Crystal record: NbVAl2 (I4/mmm)

This crystal was modelled from TiVAl2 (I4/mmm) by replacing Ti by Nb.

The geometry is from r2SCAN (our DFT code, 500 eV cutoff) under symmetry constraints. Values from the hybrid HSE06 (our DFT code) follow a separate relaxation.

Computing times, on virtual CPUs of a shared Intel Xeon server
Method | k-points | One run
r2SCAN (our DFT code) | 14×14×14 | 75 s on 1 CPU
OFR2 (VASP) | 14×14×14 | not given
MS2 (GPAW) | 14×14×14 | not given
HSE06 (our DFT code) | 11×11×11 | 63 s on 6 CPUs
One run is the wall time to compute the 4-atom cell from scratch, at fixed geometry with those k-points, plus any analysis of its bands, orbitals and charges, which differs between methods.

The plasma energy is the unscreened one, from the bands' slopes on the Fermi surface, which was sampled on a fine grid of its own, and not on the k-mesh. It is not the plasmon's energy, which is shifted by transitions between bands. Among metals that have been measured, Drude fits to optical data mostly come within 10% of such values for simple and noble metals. They are up to about 40% lower for transition metals and their compounds, and lower still for strongly correlated ones. The mean over directions is a root mean square. The product ρλ of resistivity and mean free path follows from the Fermi surface alone, which was sampled on a fine grid of its own, and not on the k-mesh. It assumes one mean free path λ for all electrons, and gives neither ρ nor λ by itself. The smaller it is, the less resistivity a thin film's or wire's surfaces add. As a guide to real films it is rough: among metals that have been measured, fits to resistivity against thickness match it for some, and are larger for most, at times tenfold. The mean over directions is a harmonic one, and can be far from the value in any one direction: here the values in the basal plane and along c differ by a factor of up to 1.6. HSE06 tends to make a metal's bands too wide and its moments too large, so a GGA is often nearer to measurement.

The crystal is tetragonal (I4/mmm). Its primitive cell in JSON:
{"lattice_angstrom": [[-1.9321, 1.9321, 4.131], [1.9321, -1.9321, 4.131], [1.9321, 1.9321, -4.131]], "species": ["Al", "Al", "Nb", "V"], "fractional": [[0.75, 0.25, 0.5], [0.25, 0.75, 0.5], [0.0, 0.0, 0.0], [0.5, 0.5, 0.0]]}

Property | r2SCAN | HSE06
Formation energy (eV/atom) | −0.310 | −0.347
Volume per atom (Å³) | 15.42 | 15.34
Drude plasma energy (mean over directions), in eV | 5.14 | n/a
Resistivity times mean free path, ρλ (mean over directions), in 10⁻¹⁶ Ω m² | 10.2 | n/a

It has no band gap in r2SCAN, and the states at the Fermi level are mainly V d and Nb d. It has none in HSE06 either.

At 0 K, r2SCAN finds no imaginary vibration at the zone centre, though PBEsol in our DFT code finds it unstable against strain.